Crystal record: InSbSe3 (Immm)

InSbSe3 was derived from BiSbTe3 (Immm; itself made from Sb2Te3 by substitution) by replacing Te by Se, then replacing Bi by In.

How was it computed?
PBE: plane-wave DFT (VASP), gave the structure
MACE-MPA-0: machine-learned potential, relaxed for itself

Computing times, on virtual CPUs of a shared server
Method | k-points | Work | Runs | Total CPU time
PBE (VASP) | 8×8×8 | 6 cells of 10 atoms, relaxed | 41 | 4.3 h
LAK (VASP) | 8×8×8 | 2 cells of 10 atoms, fixed geometry | 15 | 2.4 h
MACE-MPA-0 | n/a | 6 cells of 10 atoms, relaxed, some with phonons | 155 | 1.1 min
This crystal was computed as one of a series. A total includes any relaxation, mostly from another method's geometry, and further runs for band edges, spin states, other properties or references, whose cells and meshes can differ.

A machine-learned potential finds that this structure, once disturbed, distorts and gains at least 59 meV per atom. The density of states is a broadened average over interpolated bands, and can be 20% or more from the value at the Fermi level itself.

Where are the atoms?
{"space_group": "Immm (No. 71)", "abc_angstrom": [4.087, 5.842, 21.832], "angles": [90, 90, 90], "sites": [["Sb", "4j", 0.5, 0, 0.1906], ["Se", "4i", 0, 0, 0.1044], ["Se", "4i", 0, 0, 0.3136], ["Se", "2c", 0, 0, 0.5], ["Se", "2b", 0.5, 0, 0], ["In", "4j", 0, 0.5, 0.0949]]}

What does the calculation predict?
Property | Method and value
Formation energy (eV/atom) | PBE gives −0.203, MACE-MPA-0 gives −0.197
Volume per atom (Å³) | PBE gives 26.06, MACE-MPA-0 gives 26.48
Density of states at E_F (states/eV per atom) | PBE gives 0.36

It has no band gap in PBE.

What is known of its stability?
At 0 K, MACE-MPA-0 finds it unstable, with imaginary vibration at the zone centre (down to 85i cm⁻¹).